Relaxed structures: VNbCN

Biaxial strain was applied to VNbCN in the (001) plane. Positive strain is tensile. Indices refer to the conventional cell of the ordered crystal (P4/mmm). The atoms and the rest of the lattice relaxed, so that the only stress is the imposed one.

VNbCN (P4/mmm), unstable to distortion according to a learned potential, relaxed in PBEsol (VASP):
{"group": "P4/mmm", "cell": {"a": 3.007, "c": 4.323}, "sites": [["C", "1a", 0, 0, 0], ["N", "1d", 0.5, 0.5, 0.5], ["Nb", "1b", 0, 0, 0.5], ["V", "1c", 0.5, 0.5, 0]]}

VNbCN (P4/mmm), -2.4% biaxial strain in the (001) plane, relaxed in PBEsol (VASP):
{"group": "P4/mmm", "cell": {"a": 2.934, "c": 4.364}, "sites": [["C", "1a", 0, 0, 0], ["N", "1d", 0.5, 0.5, 0.5], ["Nb", "1b", 0, 0, 0.5], ["V", "1c", 0.5, 0.5, 0]]}

VNbCN (P4/mmm), -1.2% biaxial strain in the (001) plane, relaxed in PBEsol (VASP):
{"group": "P4/mmm", "cell": {"a": 2.97, "c": 4.344}, "sites": [["C", "1a", 0, 0, 0], ["N", "1d", 0.5, 0.5, 0.5], ["Nb", "1b", 0, 0, 0.5], ["V", "1c", 0.5, 0.5, 0]]}

VNbCN (P4/mmm), +1.2% biaxial strain in the (001) plane, relaxed in PBEsol (VASP):
{"group": "P4/mmm", "cell": {"a": 3.043, "c": 4.301}, "sites": [["C", "1a", 0, 0, 0], ["N", "1d", 0.5, 0.5, 0.5], ["Nb", "1b", 0, 0, 0.5], ["V", "1c", 0.5, 0.5, 0]]}

VNbCN (P4/mmm), +2.4% biaxial strain in the (001) plane, relaxed in PBEsol (VASP):
{"group": "P4/mmm", "cell": {"a": 3.079, "c": 4.279}, "sites": [["C", "1a", 0, 0, 0], ["N", "1d", 0.5, 0.5, 0.5], ["Nb", "1b", 0, 0, 0.5], ["V", "1c", 0.5, 0.5, 0]]}

VNbCN (P4/mmm), +2.4% biaxial strain in the (001) plane, other dimensions held, relaxed in PBEsol (VASP):
{"group": "P4/mmm", "cell": {"a": 3.079, "c": 4.323}, "sites": [["C", "1a", 0, 0, 0], ["N", "1d", 0.5, 0.5, 0.5], ["Nb", "1b", 0, 0, 0.5], ["V", "1c", 0.5, 0.5, 0]]}
